Crystal record: Rh3CoO6 (Amm2)

The starting structure is that of MgPt3O6 (Cmmm), with Mg replaced by Co, and Pt replaced by Rh.

VASP relaxed the atoms and the lattice in PBE+U, with PBE PAW potentials (O, Co, Rh_pv), a 520 eV cutoff, Gaussian smearing of 0.05 eV, U = 3.32 eV on Co d and 4×4×7 k-points along the computed cell's own vectors. r2SCAN was run once at that geometry, with no U, from the same starting spins. The spins are collinear and spin–orbit coupling is left out, so no moment has an orbital part. An atom's moment is the part within a sphere round it, so the atoms' moments needn't add up to the cell's. In a test, such moments on V to Ni lay typically 0.2 to 0.4 μB from measured ordered moments. In a test, a search of spin orders like the one below ended with antiparallel spins for three in four known antiferromagnets, and with parallel ones for seven in eight ferromagnets.

Computing times, on virtual CPUs of a shared Intel Xeon server
Method | k-points | Work | Runs | Total CPU time
PBE+U (VASP) | 4×4×7 | 1 cell of 10 atoms, relaxed | 34 | 26 h
r2SCAN (VASP) | 4×4×7 | 1 cell of 10 atoms, fixed geometry | 1 | 38 min
A total includes any relaxation, mostly from another method's geometry, and further runs for band edges, spin states, other properties or references, whose cells and meshes can differ.

In a metal, r2SCAN tends to overstate moments. The PBE+U formation energy is against the pure elements, each relaxed by the same method but with no U on Co. It includes the fitted corrections of Wang et al. (2021) that the Materials Project uses: −0.687 eV for each O and −1.638 eV for each Co. In a test on known compounds, such values lay typically 0.05 eV per atom from measured enthalpies, and over 0.18 in one case of ten. It doesn't show whether the crystal is stable against other compounds.

The crystal is orthorhombic (Amm2). Its 10-atom cell in POSCAR format:
Rh3CoO6
1.0
3.5753 -5.04 0
3.5753 5.04 0
0 0 3.0944
O Co Rh
6 1 3
Direct
0.682 0.9616 0.9967
0.3293 0.0733 0.9967
0.9644 0.6791 0.9967
0.0762 0.3264 0.9967
0.6445 0.355 0.4967
0.3579 0.6417 0.4967
0.4654 0.4625 0.9967
0.0077 0.5 0.4967
0.9945 0.9916 0.9967
0.5029 0.0049 0.4967

Spin moments in μB, in the same order of atoms:
PBE+U: 0.00 0.02 0.00 0.02 −0.02 −0.02 2.66 −0.08 0.04 −0.08
r2SCAN: 0.01 0.04 0.01 0.04 0.01 0.01 2.61 −0.07 0.05 −0.07

Net spin moment of the 10-atom cell: PBE+U gives 2.59 μB, r2SCAN gives 2.67 μB
Formation energy: PBE+U gives −1.201 eV/atom
Volume: PBE+U gives 11.15 Å³ per atom

In PBE+U the state given has parallel spins, and no gap or one of under 0.1 eV. Its spins started with sizes of 4 μB on Co and 1 μB on Rh. The crystal was first relaxed from a start with parallel spins, and two other patterns of signs were then tried at that geometry. The first state was taken further. The nearest other had antiparallel spins that cancel, and lay 68 meV per atom of Co above it. An order that wasn't tried may lie lower. While the symmetry was kept, the lowest of these states had partly filled d levels and no gap. So it was relaxed again with no symmetry, which lets the d orbitals fill otherwise. That lowered it by 70 meV per atom, and gave the structure and values here. The orders weren't compared again. Any distortions of under 0.02 Å were then averaged out. The crystal started in the space group Cmmm and ended in Amm2. That change may belong to this one state at 0 K, and need not be seen in a sample.